Relaxed structures: SrIn2PbCl6

In SrIn2PbCl6, every Sr atom was replaced by Mg, Zn or Ba. Each began in the structure of SrIn2PbCl6, and the atoms and the lattice relaxed within its symmetry.

SrIn2PbCl6 (R3), relaxed in PBEsol:
{"group": "R3", "cell": {"a": 7.709, "c": 18.991}, "sites": [["Cl", "9b", 0.03, 0.6148, 0.2614], ["Cl", "9b", 0.0341, 0.4106, 0.7626], ["In", "3a", 0, 0, 0.2104], ["In", "3a", 0, 0, 0.7112], ["Pb", "3a", 0, 0, 0.4963], ["Sr", "3a", 0, 0, 0.9956]]}

SrIn2PbCl6 (R3), relaxed in HSE06:
{"group": "R3", "cell": {"a": 7.842, "c": 19.54}, "sites": [["Cl", "9b", 0.0847, 0.3633, 0.5712], ["Cl", "9b", 0.0894, 0.7298, 0.0723], ["In", "3a", 0, 0, 0.2888], ["In", "3a", 0, 0, 0.7907], ["Pb", "3a", 0, 0, 0.5017], ["Sr", "3a", 0, 0, 0.0028]]}

MgIn2PbCl6 (R3), relaxed in r2SCAN:
{"group": "R3", "cell": {"a": 7.492, "c": 17.92}, "sites": [["Cl", "9b", 0.0173, 0.5799, 0.7407], ["Cl", "9b", 0.1072, 0.3717, 0.5805], ["In", "3a", 0, 0, 0.2721], ["In", "3a", 0, 0, 0.7761], ["Mg", "3a", 0, 0, 0.0008], ["Pb", "3a", 0, 0, 0.5018]]}

MgIn2PbCl6 (R3), relaxed in HSE06:
{"group": "R3", "cell": {"a": 7.489, "c": 18.397}, "sites": [["Cl", "9b", 0.0347, 0.4456, 0.7526], ["Cl", "9b", 0.1076, 0.7596, 0.5953], ["In", "3a", 0, 0, 0.2204], ["In", "3a", 0, 0, 0.7224], ["Mg", "3a", 0, 0, 0.0002], ["Pb", "3a", 0, 0, 0.4988]]}

ZnIn2PbCl6 (R3), relaxed in HSE06:
{"group": "R3", "cell": {"a": 7.451, "c": 18.273}, "sites": [["Cl", "9b", 0.0184, 0.5712, 0.7372], ["Cl", "9b", 0.1172, 0.368, 0.5811], ["In", "3a", 0, 0, 0.2749], ["In", "3a", 0, 0, 0.7797], ["Pb", "3a", 0, 0, 0.5022], ["Zn", "3a", 0, 0, 0.003]]}

BaIn2PbCl6 (R3), relaxed in HSE06:
{"group": "R3", "cell": {"a": 7.999, "c": 19.819}, "sites": [["Ba", "3a", 0, 0, 0.0063], ["Cl", "9b", 0.0764, 0.3625, 0.5677], ["Cl", "9b", 0.0871, 0.7087, 0.0726], ["In", "3a", 0, 0, 0.2915], ["In", "3a", 0, 0, 0.7939], ["Pb", "3a", 0, 0, 0.5021]]}

BaIn2PbCl6 (R3), held on the lattice of SrIn2PbCl6, relaxed in PBEsol:
{"group": "R3", "cell": {"a": 7.709, "c": 18.992}, "sites": [["Ba", "3a", 0, 0, 0.0113], ["Cl", "9b", 0.0657, 0.3657, 0.5691], ["Cl", "9b", 0.0728, 0.6866, 0.0709], ["In", "3a", 0, 0, 0.2867], ["In", "3a", 0, 0, 0.7908], ["Pb", "3a", 0, 0, 0.5056]]}

BaIn2PbCl6 (R3), held on the lattice of SrIn2PbCl6, relaxed in r2SCAN:
{"group": "R3", "cell": {"a": 7.883, "c": 18.763}, "sites": [["Ba", "3a", 0, 0, 0.0148], ["Cl", "9b", 0.0735, 0.3716, 0.5681], ["Cl", "9b", 0.0826, 0.6926, 0.0717], ["In", "3a", 0, 0, 0.2841], ["In", "3a", 0, 0, 0.7875], ["Pb", "3a", 0, 0, 0.5087]]}

BaIn2PbCl6 (R3), held on the lattice of SrIn2PbCl6, relaxed in HSE06:
{"group": "R3", "cell": {"a": 7.842, "c": 19.559}, "sites": [["Ba", "3a", 0, 0, 0.9924], ["Cl", "9b", 0.028, 0.4007, 0.7645], ["Cl", "9b", 0.0316, 0.7439, 0.5937], ["In", "3a", 0, 0, 0.2096], ["In", "3a", 0, 0, 0.7123], ["Pb", "3a", 0, 0, 0.4964]]}
